Crystal record: EuIr4Al8 (I4/mmm)

The starting structure is that of YCu4Al8 (I4/mmm), with Y replaced by Eu, and Cu replaced by Ir.

VASP relaxed the atoms and the lattice in PBE+U, with PBE PAW potentials (Al, Eu, Ir), a 520 eV cutoff, Gaussian smearing of 0.1 eV, U = 6 eV on Eu f and 6×6×6 k-points along the computed cell's own vectors. The spins are collinear and spin–orbit coupling is left out, so no moment has an orbital part. An atom's moment is the part within a sphere round it, so the atoms' moments needn't add up to the cell's. In a test, a search of spin orders like the one below ended with antiparallel spins for three in four known antiferromagnets, and with parallel ones for seven in eight ferromagnets.

Computing times, on virtual CPUs of a shared Intel Xeon server
Method | k-points | Work | Runs | Total CPU time
PBE+U (VASP) | 6×6×6 | 1 cell of 13 atoms, relaxed | 6 | 26 h
A total includes any relaxation, mostly from another method's geometry, and further runs for band edges, spin states, other properties or references, whose cells and meshes can differ.

The PBE+U formation energy is against the pure elements, each relaxed by the same method, and has no fitted corrections. In a test on known compounds, such values lay typically 0.05 eV per atom from measured enthalpies, and over 0.18 in one case of ten. It doesn't show whether the crystal is stable against other compounds.

The crystal is tetragonal, I4/mmm (No. 139), with a = 8.743 Å, c = 5.529 Å. These and the sites are of the conventional cell, and the computed one has 13 atoms.

Element | Site | Position | Spin moment in PBE+U (μB)
Al | 8i | 0, 0.3428, 0 | 0.00
Al | 8j | 0, 0.2267, 1/2 | 0.00
Eu | 2a | 0, 0, 0 | 6.67
Ir | 8f | 1/4, 1/4, 1/4 | −0.01

Property | Method and value
Net spin moment of the 13-atom cell | PBE+U gives 7.03 μB
Formation energy | PBE+U gives −0.695 eV/atom
Volume | PBE+U gives 16.25 Å³ per atom

In PBE+U the state given has parallel spins, and no gap or one of under 0.1 eV. Its spins started with sizes of 7 μB on Eu. The crystal was first relaxed from a start with parallel spins, and two other patterns of signs were then tried at that geometry. The first state is the one given. The nearest other had antiparallel spins that cancel, and lay 1 meV per atom of Eu above it. So small a difference leaves the true order open. The relaxation kept the symmetry of the atoms and their starting spins. Any distortions of under 0.02 Å were then averaged out.